Relaxed structures: Ti4RhPd

One point defect at a time was put into Ti4RhPd: Rh-on-Ti antisite (next to 4 Pd, 1 Rh and 9 Ti); Ti vacancy (next to 1 Pd, 4 Rh and 9 Ti); Rh vacancy. The perfect cell has 54 atoms. Its lattice was held, and the atoms relaxed.

A neutral Rh-on-Ti antisite (next to 4 Pd, 1 Rh and 9 Ti) in Ti4RhPd (P4/mmm), 54-atom cell, relaxed in r2SCAN:
{"group": "P4mm", "cell": {"a": 9.191, "c": 9.953}, "sites": [["Pd", "1b", 0.5, 0.5, 0.5033], ["Pd", "4d", 0.1627, 0.1627, 0.5025], ["Pd", "4f", 0.1631, 0.5, 0.4978], ["Rh", "1a", 0, 0, 0.2918], ["Rh", "1a", 0, 0, 0.9965], ["Rh", "4d", 0.334, 0.334, 0.0008], ["Rh", "4e", 0, 0.3328, 0.0027], ["Ti", "1a", 0, 0, 0.6672], ["Ti", "1b", 0.5, 0.5, 0.1607], ["Ti", "1b", 0.5, 0.5, 0.84], ["Ti", "4d", 0.1668, 0.1668, 0.842], ["Ti", "4d", 0.1692, 0.1692, 0.1577], ["Ti", "4d", 0.332, 0.332, 0.6656], ["Ti", "4d", 0.3334, 0.3334, 0.3355], ["Ti", "4e", 0, 0.3324, 0.6676], ["Ti", "4e", 0, 0.333, 0.3359], ["Ti", "4f", 0.1667, 0.5, 0.1612], ["Ti", "4f", 0.1669, 0.5, 0.8408]]}

A neutral Rh-on-Ti antisite (next to 4 Pd, 1 Rh and 9 Ti) in Ti4RhPd (P4/mmm), 54-atom cell, relaxed in PBEsol:
{"group": "P4mm", "cell": {"a": 9.151, "c": 9.8}, "sites": [["Pd", "1b", 0.5, 0.5, 0.5028], ["Pd", "4d", 0.1626, 0.1626, 0.5025], ["Pd", "4f", 0.163, 0.5, 0.4982], ["Rh", "1a", 0, 0, 0.2937], ["Rh", "1a", 0, 0, 0.9964], ["Rh", "4d", 0.3341, 0.3341, 0.0005], ["Rh", "4e", 0, 0.3331, 0.0023], ["Ti", "1a", 0, 0, 0.6673], ["Ti", "1b", 0.5, 0.5, 0.1616], ["Ti", "1b", 0.5, 0.5, 0.8395], ["Ti", "4d", 0.1668, 0.1668, 0.8415], ["Ti", "4d", 0.1689, 0.1689, 0.1589], ["Ti", "4d", 0.3321, 0.3321, 0.6653], ["Ti", "4d", 0.3332, 0.3332, 0.3355], ["Ti", "4e", 0, 0.3324, 0.6678], ["Ti", "4e", 0, 0.333, 0.3357], ["Ti", "4f", 0.1667, 0.5, 0.1614], ["Ti", "4f", 0.1669, 0.5, 0.8401]]}

A neutral Ti vacancy (next to 1 Pd, 4 Rh and 9 Ti) in Ti4RhPd (P4/mmm), 54-atom cell, relaxed in r2SCAN:
{"group": "P4mm", "cell": {"a": 9.191, "c": 9.953}, "sites": [["Pd", "1a", 0, 0, 0.5054], ["Pd", "4d", 0.3311, 0.3311, 0.4988], ["Pd", "4e", 0, 0.3317, 0.4979], ["Rh", "1b", 0.5, 0.5, 0.0021], ["Rh", "4d", 0.1676, 0.1676, 0.0001], ["Rh", "4f", 0.1671, 0.5, 0.0021], ["Ti", "1a", 0, 0, 0.8506], ["Ti", "1b", 0.5, 0.5, 0.3355], ["Ti", "1b", 0.5, 0.5, 0.6662], ["Ti", "4d", 0.1626, 0.1626, 0.3282], ["Ti", "4d", 0.166, 0.166, 0.667], ["Ti", "4d", 0.3321, 0.3321, 0.8425], ["Ti", "4d", 0.3328, 0.3328, 0.1608], ["Ti", "4e", 0, 0.3327, 0.8421], ["Ti", "4e", 0, 0.3327, 0.1559], ["Ti", "4f", 0.1656, 0.5, 0.3338], ["Ti", "4f", 0.1668, 0.5, 0.6661]]}

A neutral Ti vacancy (next to 1 Pd, 4 Rh and 9 Ti) in Ti4RhPd (P4/mmm), 54-atom cell, relaxed in PBEsol:
{"group": "P4mm", "cell": {"a": 9.151, "c": 9.8}, "sites": [["Pd", "1a", 0, 0, 0.5056], ["Pd", "4d", 0.3308, 0.3308, 0.4988], ["Pd", "4e", 0, 0.3314, 0.4975], ["Rh", "1b", 0.5, 0.5, 0.0023], ["Rh", "4d", 0.1672, 0.1672, 0.0005], ["Rh", "4f", 0.1673, 0.5, 0.0023], ["Ti", "1a", 0, 0, 0.8504], ["Ti", "1b", 0.5, 0.5, 0.3358], ["Ti", "1b", 0.5, 0.5, 0.6659], ["Ti", "4d", 0.1622, 0.1622, 0.3273], ["Ti", "4d", 0.1659, 0.1659, 0.6671], ["Ti", "4d", 0.3321, 0.3321, 0.8419], ["Ti", "4d", 0.3328, 0.3328, 0.1615], ["Ti", "4e", 0, 0.3327, 0.8415], ["Ti", "4e", 0, 0.3332, 0.1568], ["Ti", "4f", 0.1656, 0.5, 0.3339], ["Ti", "4f", 0.1666, 0.5, 0.6661]]}

A neutral Rh vacancy in Ti4RhPd (P4/mmm), 54-atom cell, relaxed in r2SCAN:
{"group": "P4/mmm", "cell": {"a": 9.191, "c": 9.953}, "sites": [["Pd", "1d", 0.5, 0.5, 0.5], ["Pd", "4k", 0.1689, 0.1689, 0.5], ["Pd", "4o", 0.1665, 0.5, 0.5], ["Rh", "4j", 0.3335, 0.3335, 0], ["Rh", "4l", 0, 0.3361, 0], ["Ti", "2g", 0, 0, 0.3404], ["Ti", "2h", 0.5, 0.5, 0.1583], ["Ti", "8r", 0.1621, 0.1621, 0.1549], ["Ti", "8r", 0.3326, 0.3326, 0.3319], ["Ti", "8s", 0, 0.3325, 0.3321], ["Ti", "8t", 0.1673, 0.5, 0.1586]]}

A neutral Rh vacancy in Ti4RhPd (P4/mmm), 54-atom cell, relaxed in PBEsol:
{"group": "P4/mmm", "cell": {"a": 9.151, "c": 9.8}, "sites": [["Pd", "1d", 0.5, 0.5, 0.5], ["Pd", "4k", 0.1695, 0.1695, 0.5], ["Pd", "4o", 0.1663, 0.5, 0.5], ["Rh", "4j", 0.3334, 0.3334, 0], ["Rh", "4l", 0, 0.3372, 0], ["Ti", "2g", 0, 0, 0.341], ["Ti", "2h", 0.5, 0.5, 0.159], ["Ti", "8r", 0.1615, 0.1615, 0.1549], ["Ti", "8r", 0.3325, 0.3325, 0.3319], ["Ti", "8s", 0, 0.332, 0.3321], ["Ti", "8t", 0.1673, 0.5, 0.1595]]}
